Computed properties of VIrNi (P63/mmc)

VIrNi was modelled from VIrCo (P63/mmc) by replacing Co by Ni.

r2SCAN: meta-GGA DFT (our DFT code), gave the structure
HSE06: hybrid DFT (our DFT code), relaxed for itself
PBEsol: plane-wave DFT (our DFT code), relaxed for itself

Computing times, on virtual CPUs of a shared AMD EPYC server
Method | k-points | One run
r2SCAN (our DFT code) | 10×10×7 | 31 s on 1 CPU
PBEsol (our DFT code) | 10×10×7 | 23 s on 1 CPU
mBEEF (VASP) | 10×10×7 | not given
r2SCAN (our DFT code, second run) | 10×10×7 | 20 s on 1 CPU
HSE06 (our DFT code) | 8×8×6 | 70 s on 4 CPUs
RPA@r2SCAN (VASP) | n/a | not given
One run is the wall time to compute the 6-atom cell from scratch, at fixed geometry with those k-points, plus any analysis of its bands, orbitals and charges, which differs between methods. The RPA's time for a cell covers about twenty starts of its program, on the primitive cell and several k-meshes, which count as one run.

The properties listed below are for a state with no moment on Ni. HSE06 tends to make a metal's bands too wide and its moments too large, so a GGA is often nearer to measurement. The density of states is a broadened average over interpolated bands, and can be 20% or more from the value at the Fermi level itself.

The crystal is hexagonal (P63/mmc). Its primitive cell in extended XYZ format, in Å:
6
Lattice="2.0304 -3.5168 0 2.0304 3.5168 0 0 0 5.2543" pbc="T T T"
V 2.03 1.172 1.314
V 2.03 -1.172 3.941
Ni 2.03 1.172 3.941
Ni 2.03 -1.172 1.314
Ir 0 0 0
Ir 0 0 2.627

Formation energy (eV/atom): r2SCAN gives −0.356, HSE06 gives −0.330, PBEsol gives −0.347
Volume per atom (Å³): r2SCAN gives 12.51, HSE06 gives 12.34, PBEsol gives 12.37
Bulk modulus (GPa): HSE06 gives 296, PBEsol gives 287
Density of states at E_F (states/eV per atom): r2SCAN gives 0.95, HSE06 gives 0.36, PBEsol gives 0.97
Shear modulus (GPa): HSE06 gives 120, PBEsol gives 119
Debye temperature from elasticity (K): HSE06 gives 430, PBEsol gives 429

It has no band gap in r2SCAN, and the states at the Fermi level are mainly V d and Ir d. It has none in HSE06 either. The machine-learned potential SevenNet-0 disagrees on the shear modulus, giving 55 GPa.

At 0 K, r2SCAN finds no imaginary vibration at the zone centre, though HSE06 finds a vibration that is very soft or unstable. The RPA's numerical error is about 5 meV per atom in a crystal with a clear gap and 15 in one without, or at times three times that, so it doesn't resolve smaller differences. Its formation energies count from magnetic elements whose own energies can be 0.1 to 0.2 eV per atom off. In RPA@r2SCAN (VASP), at the r2SCAN geometry, this crystal's formation energy from the elements is −0.341 eV/atom.